Crystal record: PbHgSe2 (R3m)

PbHgSe2 was modelled from PbHgTe2 (R3m; itself made from InSe by substitution) by replacing Te by Se.

How was it computed?
The geometry is from PBE+D3(BJ) (VASP, 450 eV cutoff) under symmetry constraints. Single-point runs followed with G0W0@PBE (VASP) and r2SCAN+D3(BJ) (GPAW).

Computing times, on virtual CPUs of a shared server
Method | k-points | One run
PBE+D3(BJ) (VASP) | 7×7×7 | not given
r2SCAN+D3(BJ) (GPAW) | 7×7×7 | 8.8 min on 4 CPUs
HSE06@PBE (GPAW) | 4×4×4 | 5.6 min on 2 CPUs
G0W0@PBE (VASP) | 3×3×3 | not given
One run is the wall time to compute the 4-atom cell from scratch, at fixed geometry with those k-points, plus any analysis of its bands, orbitals and charges, which differs between methods.

A machine-learned potential finds that this structure, once disturbed, distorts and gains at least 112 meV per atom. The G0W0@PBE k-mesh misses a band edge, which was reached by a step of 0.38 eV along the PBE+D3(BJ) bands. Spin-orbit coupling is left out of the properties listed below, though the crystal holds Hg and Pb.

Where are the atoms?
The crystal is trigonal (R3m). Its primitive cell in fractional coordinates:
a, b, c = 4.343, 4.343, 8.229 Å; α, β, γ = 105.3°, 105.3°, 60°
Se 0.393 0.393 0.179
Se 0.1766 0.1766 0.5299
Hg 0.8709 0.8709 0.6128
Pb 0.0018 0.0018 0.0053

What does the calculation predict?
Property | Method and value
Band gap (eV) | PBE+D3(BJ) gives 0.64, G0W0@PBE gives 0.91, r2SCAN+D3(BJ) gives 0.72
Formation energy (eV/atom) | PBE+D3(BJ) gives −0.151
Volume per atom (Å³) | PBE+D3(BJ) gives 32.00
Bulk modulus (GPa) | PBE+D3(BJ) gives 24

In PBE+D3(BJ) the gap is indirect; the valence edge is mainly Se p; the conduction edge is mainly Se p. The machine-learned potential SevenNet-0+D3(BJ) has no result, as it relaxes the crystal to another structure.

What is known of its stability?
At 0 K, PBE+D3(BJ) finds a vibration that is very soft or unstable, though PBE+D3(BJ) in the program Quantum ESPRESSO finds no imaginary vibration at the zone centre.